Hexagonal CaFeRuNi3 from first principles

This crystal was built from CaFe2Ni3 (P6/mmm) by making a 1 + 1 superlattice of Fe and Ru (0001) planes (on the ordered crystal's own axes).

How was it computed?
Structure relaxed by r2SCAN in the program VASP. Also run on that structure: TPSS (VASP). Relaxed separately: PBEsol (VASP) and the machine-learned potential SevenNet-0.

Computing times, on virtual CPUs of a shared Intel Xeon server
Method | k-points | One run
r2SCAN (VASP) | 8×8×5 | not given
r2SCAN (GPAW) | 8×8×5 | 24 min on 8 CPUs
PBEsol (VASP) | 8×8×5 | not given
TPSS (VASP) | 8×8×5 | not given
OFR2 (VASP) | 8×8×5 | not given
SevenNet-0 | n/a | under 1 s on 1 CPU
PBEsol+DMFT (w2dynamics) | 8×8×4 | not given
One run is the wall time to compute the 12-atom cell from scratch, at fixed geometry with those k-points, plus any analysis of its bands, orbitals and charges, which differs between methods. DMFT's k-points and times are for primitive cells, which can have fewer atoms, and one run covers its bands and all the iterations of its loop.

r2SCAN tends to overstate a metal's moments. The density of states is a broadened average over interpolated bands, and can be 20% or more from the value at the Fermi level itself. The spins were started parallel, and another order may lie lower.

Where are the atoms?
The crystal is hexagonal (P6/mmm). Its primitive cell in extended XYZ format, in Å:
12
Lattice="5.0877 0 0 -2.5439 4.4061 0 0 0 7.8696" pbc="T T T"
Ca 0 0 0
Ca 0 0 3.935
Ru 2.544 1.469 0
Ru 0 2.937 0
Fe 2.544 1.469 3.935
Fe 0 2.937 3.935
Ni 2.544 0 2.037
Ni 2.544 0 5.833
Ni 1.272 2.203 2.037
Ni 1.272 2.203 5.833
Ni -1.272 2.203 2.037
Ni -1.272 2.203 5.833

What does the calculation predict?
Method | Formation energy (eV/atom) | Spin moment per atom (μB) | Volume per atom (Å³) | Density of states within 0.4 eV of E_F (states/eV per atom)
r2SCAN | 0.012 | 1.12 | 14.70 | 0.69
PBEsol | 0.076 | 0.73 | 13.97 | 1.14
SevenNet-0 | 0.044 | n/a | 14.81 | n/a
TPSS | n/a | 0.77 | n/a | 1.13

It has no band gap in r2SCAN, and the states at the Fermi level are mainly Ni d and Ru d. Dynamical mean-field theory (PBEsol+DMFT in w2dynamics; U = 6.6 eV and J = 0.82 eV on Fe d; U = 8.5 eV and J = 0.93 eV on Ni d; U = 4.7 eV and J = 0.62 eV on Ru d) describes the paramagnet at 600 K. Such results depend on U and J. The paramagnet is a metal whose carriers scatter strongly off the large moments of Fe, so no mass enhancement is given. It has unscreened d moments of up to 2.5 μB.

What is known of its stability?
At 0 K, SevenNet-0 finds it unstable, with imaginary vibration at the zone centre (down to 59i cm⁻¹).